Relaxed structures: InGaSb2

The crystal structure of InGaSb2 was changed from R-3m to R3m or P-4m2. The composition was held, and the atoms and the lattice relaxed within each structure's symmetry.

InGaSb2 (R-3m), unstable to distortion according to a learned potential, relaxed in LAK (VASP):
{"group": "R-3m", "cell": {"a": 4.255, "c": 21.334}, "sites": [["Ga", "3b", 0, 0, 0.5], ["In", "3a", 0, 0, 0], ["Sb", "6c", 0, 0, 0.2425]]}

InGaSb2 (R-3m), unstable to distortion according to a learned potential, relaxed in LDA (CP2K):
{"group": "R-3m", "cell": {"a": 4.108, "c": 20.379}, "sites": [["Ga", "3b", 0, 0, 0.5], ["In", "3a", 0, 0, 0], ["Sb", "6c", 0, 0, 0.2431]]}

InGaSb2 (R3m), relaxed in LAK (VASP):
{"group": "R3m", "cell": {"a": 4.584, "c": 22.512}, "sites": [["Ga", "3a", 0, 0, 0.0001], ["In", "3a", 0, 0, 0.5005], ["Sb", "3a", 0, 0, 0.1205], ["Sb", "3a", 0, 0, 0.6289]]}
